GdNi8Si3 (C2/c)

The starting structure is Materials Project mp-1190689.

Method
VASP relaxed the atoms and the lattice in PBE+U, with PBE PAW potentials (Si, Ni_pv, Gd), a 520 eV cutoff, Gaussian smearing of 0.1 eV, U = 6 eV on Gd f and 5×5×4 k-points along the computed cell's own vectors. The spins are collinear and spin–orbit coupling is left out, so no moment has an orbital part. An atom's moment is the part within a sphere round it, so the atoms' moments needn't add up to the cell's. In a test, a search of spin orders like the one below ended with antiparallel spins for three in four known antiferromagnets, and with parallel ones for seven in eight ferromagnets.

Computing times, on virtual CPUs of a shared server
Method | k-points | Work | Runs | Total CPU time
PBE+U (VASP) | 5×5×4 | 1 cell of 24 atoms, relaxed | 4 | 48 h
A total includes any relaxation, mostly from another method's geometry, and further runs for band edges, spin states, other properties or references, whose cells and meshes can differ.

The PBE+U formation energy is against the pure elements, each relaxed by the same method, and has no fitted corrections. In a test on known compounds, such values lay typically 0.05 eV per atom from measured enthalpies, and over 0.18 in one case of ten. It doesn't show whether the crystal is stable against other compounds.

Structure
The crystal is monoclinic (C2/c). Its 24-atom cell in JSON:
{"lattice_angstrom": [[3.1557, -6.8429, 0.002], [3.1557, 6.8429, 0.002], [-2.9992, 0.0, 6.8611]], "species": ["Si", "Si", "Si", "Si", "Si", "Si", "Ni", "Ni", "Ni", "Ni", "Ni", "Ni", "Ni", "Ni", "Ni", "Ni", "Ni", "Ni", "Ni", "Ni", "Ni", "Ni", "Gd", "Gd"], "fractional": [[0.7232, 0.8153, 0.1751], [0.1847, 0.2768, 0.3249], [0.2768, 0.1847, 0.8249], [0.8153, 0.7232, 0.6751], [0.5, 0.0, 0.5], [0.0, 0.5, 0.0], [0.8031, 0.1389, 0.0792], [0.8611, 0.1969, 0.4208], [0.1969, 0.8611, 0.9208], [0.1389, 0.8031, 0.5792], [0.432, 0.8502, 0.1707], [0.1498, 0.568, 0.3293], [0.568, 0.1498, 0.8293], [0.8502, 0.432, 0.6707], [0.5609, 0.7101, 0.4309], [0.2899, 0.4391, 0.0691], [0.4391, 0.2899, 0.5691], [0.7101, 0.5609, 0.9309], [0.1226, 0.8774, 0.25], [0.8774, 0.1226, 0.75], [0.0, 0.0, 0.5], [0.0, 0.0, 0.0], [0.6317, 0.3683, 0.25], [0.3683, 0.6317, 0.75]]}

Spin moments in μB, in the same order of atoms:
PBE+U: 0.00 0.00 0.00 0.00 0.00 0.00 −0.01 −0.01 −0.01 −0.01 −0.01 −0.01 −0.01 −0.01 0.00 0.00 0.00 0.00 −0.01 −0.01 0.00 0.00 6.89 6.89

Results
Property | Method and value
Net spin moment of the 24-atom cell | PBE+U gives 14.24 μB
Formation energy | PBE+U gives −0.560 eV/atom
Volume | PBE+U gives 12.35 Å³ per atom

In PBE+U the state given has parallel spins, and no gap or one of under 0.1 eV. Its spins started with sizes of 1.5 μB on Ni and 7 μB on Gd. The crystal was first relaxed from a start with the spin of Gd opposed to those of the 3d metals, and two other patterns of signs were then tried at that geometry. The first state is the one given. The nearest other had antiparallel spins that cancel, and lay within 1 meV per atom of Gd of it, above or below. So small a difference leaves the true order open. The relaxation kept the symmetry of the atoms and their starting spins. Any distortions of under 0.02 Å were then averaged out.